Relaxed structures: SrScP

In SrScP, one P atom in 8 was replaced by B, S or Cl. All runs used one cell of 24 atoms, in which the atoms and the lattice relaxed.

SrScP (P4/nmm), relaxed in PBEsol:
{"group": "P4/nmm", "origin": 2, "cell": {"a": 4.161, "c": 9.393}, "sites": [["P", "2c", 0.25, 0.25, 0.8251], ["Sc", "2a", 0.25, 0.75, 0], ["Sr", "2c", 0.25, 0.25, 0.3167]]}

SrScP (P4/nmm), relaxed in r2SCAN+rVV10:
{"group": "P4/nmm", "origin": 2, "cell": {"a": 4.183, "c": 9.616}, "sites": [["P", "2c", 0.25, 0.25, 0.8275], ["Sc", "2a", 0.25, 0.75, 0], ["Sr", "2c", 0.25, 0.25, 0.3143]]}

SrScP (P4/nmm), relaxed in HSE06:
{"group": "P4/nmm", "origin": 2, "cell": {"a": 4.19, "c": 9.729}, "sites": [["P", "2c", 0.25, 0.25, 0.8295], ["Sc", "2a", 0.25, 0.75, 0], ["Sr", "2c", 0.25, 0.25, 0.3113]]}

B substituting for P in SrScP (P4/nmm), 1 in 8, relaxed in r2SCAN:
{"group": "I4mm", "cell": {"a": 8.423, "c": 19.415}, "sites": [["B", "2a", 0, 0, 0.4399], ["P", "2a", 0, 0, 0.917], ["P", "4b", 0, 0.5, 0.4125], ["P", "8c", 0.2499, 0.2499, 0.0841], ["Sc", "8d", 0, 0.2481, 0.4971], ["Sc", "8d", 0, 0.253, 0.9995], ["Sr", "2a", 0, 0, 0.1554], ["Sr", "2a", 0, 0, 0.6534], ["Sr", "4b", 0, 0.5, 0.1549], ["Sr", "8c", 0.2464, 0.2464, 0.3441]]}

B substituting for P in SrScP (P4/nmm), 1 in 8, relaxed in PBEsol:
{"group": "I4mm", "cell": {"a": 8.342, "c": 18.788}, "sites": [["B", "2a", 0, 0, 0.435], ["P", "2a", 0, 0, 0.9147], ["P", "4b", 0, 0.5, 0.4106], ["P", "8c", 0.2499, 0.2499, 0.0866], ["Sc", "8d", 0, 0.2473, 0.4968], ["Sc", "8d", 0, 0.2529, 0.9998], ["Sr", "2a", 0, 0, 0.157], ["Sr", "2a", 0, 0, 0.6555], ["Sr", "4b", 0, 0.5, 0.1572], ["Sr", "8c", 0.2455, 0.2455, 0.3424]]}

B substituting for P in SrScP (P4/nmm), 1 in 8, relaxed in r2SCAN+rVV10:
{"group": "I4mm", "cell": {"a": 8.391, "c": 19.217}, "sites": [["B", "2a", 0, 0, 0.4383], ["P", "2a", 0, 0, 0.9156], ["P", "4b", 0, 0.5, 0.4116], ["P", "8c", 0.25, 0.25, 0.5852], ["Sc", "8d", 0, 0.248, 0.4969], ["Sc", "8d", 0, 0.2528, 0.9996], ["Sr", "2a", 0, 0, 0.1563], ["Sr", "2a", 0, 0, 0.6548], ["Sr", "4b", 0, 0.5, 0.156], ["Sr", "8c", 0.2461, 0.2461, 0.3432]]}

B substituting for P in SrScP (P4/nmm), 1 in 8, relaxed in HSE06:
{"group": "I4mm", "cell": {"a": 8.41, "c": 19.38}, "sites": [["B", "2a", 0, 0, 0.4425], ["P", "2a", 0, 0, 0.9145], ["P", "4b", 0, 0.5, 0.4113], ["P", "8c", 0.2498, 0.2498, 0.5848], ["Sc", "8d", 0, 0.2492, 0.4972], ["Sc", "8d", 0, 0.2523, 0.9995], ["Sr", "2a", 0, 0, 0.1556], ["Sr", "2a", 0, 0, 0.6531], ["Sr", "4b", 0, 0.5, 0.1546], ["Sr", "8c", 0.2461, 0.2461, 0.344]]}

S substituting for P in SrScP (P4/nmm), 1 in 8, relaxed in r2SCAN:
{"group": "I4mm", "cell": {"a": 8.344, "c": 19.629}, "sites": [["P", "2a", 0, 0, 0.9145], ["P", "4b", 0, 0.5, 0.4141], ["P", "8c", 0.2498, 0.2498, 0.0851], ["S", "2a", 0, 0, 0.4161], ["Sc", "8d", 0, 0.2491, 0.5016], ["Sc", "8d", 0, 0.2511, 0.9993], ["Sr", "2a", 0, 0, 0.1546], ["Sr", "2a", 0, 0, 0.6547], ["Sr", "4b", 0, 0.5, 0.1553], ["Sr", "8c", 0.2479, 0.2479, 0.8444]]}

S substituting for P in SrScP (P4/nmm), 1 in 8, relaxed in PBEsol:
{"group": "I4mm", "cell": {"a": 8.278, "c": 18.924}, "sites": [["P", "2a", 0, 0, 0.9122], ["P", "4b", 0, 0.5, 0.4119], ["P", "8c", 0.2499, 0.2499, 0.0874], ["S", "2a", 0, 0, 0.4145], ["Sc", "8d", 0, 0.2494, 0.5013], ["Sc", "8d", 0, 0.2508, 0.9994], ["Sr", "2a", 0, 0, 0.1573], ["Sr", "2a", 0, 0, 0.6576], ["Sr", "4b", 0, 0.5, 0.158], ["Sr", "8c", 0.248, 0.248, 0.8415]]}

S substituting for P in SrScP (P4/nmm), 1 in 8, relaxed in r2SCAN+rVV10:
{"group": "I4mm", "cell": {"a": 8.313, "c": 19.407}, "sites": [["P", "2a", 0, 0, 0.9134], ["P", "4b", 0, 0.5, 0.4129], ["P", "8c", 0.2498, 0.2498, 0.0863], ["S", "2a", 0, 0, 0.4148], ["Sc", "8d", 0, 0.2491, 0.5016], ["Sc", "8d", 0, 0.2511, 0.9993], ["Sr", "2a", 0, 0, 0.1558], ["Sr", "2a", 0, 0, 0.6559], ["Sr", "4b", 0, 0.5, 0.1565], ["Sr", "8c", 0.2482, 0.2482, 0.8432]]}

S substituting for P in SrScP (P4/nmm), 1 in 8, relaxed in HSE06:
{"group": "I4mm", "cell": {"a": 8.34, "c": 19.626}, "sites": [["P", "2a", 0, 0, 0.9143], ["P", "4b", 0, 0.5, 0.4143], ["P", "8c", 0.2499, 0.2499, 0.085], ["S", "2a", 0, 0, 0.4169], ["Sc", "8d", 0, 0.2492, 0.5016], ["Sc", "8d", 0, 0.2508, 0.9993], ["Sr", "2a", 0, 0, 0.1544], ["Sr", "2a", 0, 0, 0.6544], ["Sr", "4b", 0, 0.5, 0.155], ["Sr", "8c", 0.2477, 0.2477, 0.8445]]}

Cl substituting for P in SrScP (P4/nmm), 1 in 8, relaxed in r2SCAN:
{"group": "I4mm", "cell": {"a": 8.347, "c": 19.678}, "sites": [["Cl", "2a", 0, 0, 0.4147], ["P", "2a", 0, 0, 0.9157], ["P", "4b", 0, 0.5, 0.4128], ["P", "8c", 0.249, 0.249, 0.0855], ["Sc", "8d", 0, 0.2503, 0.5042], ["Sc", "8d", 0, 0.2528, 0.9989], ["Sr", "2a", 0, 0, 0.1548], ["Sr", "2a", 0, 0, 0.654], ["Sr", "4b", 0, 0.5, 0.1556], ["Sr", "8c", 0.2408, 0.2408, 0.8424]]}

Cl substituting for P in SrScP (P4/nmm), 1 in 8, relaxed in PBEsol:
{"group": "I4mm", "cell": {"a": 8.267, "c": 19.052}, "sites": [["Cl", "2a", 0, 0, 0.4142], ["P", "2a", 0, 0, 0.9137], ["P", "4b", 0, 0.5, 0.4105], ["P", "8c", 0.2493, 0.2493, 0.0878], ["Sc", "8d", 0, 0.2505, 0.5038], ["Sc", "8d", 0, 0.2527, 0.999], ["Sr", "2a", 0, 0, 0.157], ["Sr", "2a", 0, 0, 0.6562], ["Sr", "4b", 0, 0.5, 0.1579], ["Sr", "8c", 0.2408, 0.2408, 0.84]]}

Cl substituting for P in SrScP (P4/nmm), 1 in 8, relaxed in r2SCAN+rVV10:
{"group": "I4mm", "cell": {"a": 8.309, "c": 19.503}, "sites": [["Cl", "2a", 0, 0, 0.4137], ["P", "2a", 0, 0, 0.9144], ["P", "4b", 0, 0.5, 0.4116], ["P", "8c", 0.2491, 0.2491, 0.0866], ["Sc", "8d", 0, 0.2503, 0.5041], ["Sc", "8d", 0, 0.2527, 0.9988], ["Sr", "2a", 0, 0, 0.1557], ["Sr", "2a", 0, 0, 0.6549], ["Sr", "4b", 0, 0.5, 0.1566], ["Sr", "8c", 0.2415, 0.2415, 0.8416]]}

Cl substituting for P in SrScP (P4/nmm), 1 in 8, relaxed in HSE06:
{"group": "I4mm", "cell": {"a": 8.362, "c": 19.616}, "sites": [["Cl", "2a", 0, 0, 0.4168], ["P", "2a", 0, 0, 0.9154], ["P", "4b", 0, 0.5, 0.4138], ["P", "8c", 0.2488, 0.2488, 0.0849], ["Sc", "8d", 0, 0.2495, 0.5041], ["Sc", "8d", 0, 0.2525, 0.999], ["Sr", "2a", 0, 0, 0.155], ["Sr", "2a", 0, 0, 0.6543], ["Sr", "4b", 0, 0.5, 0.1557], ["Sr", "8c", 0.2403, 0.2403, 0.8418]]}
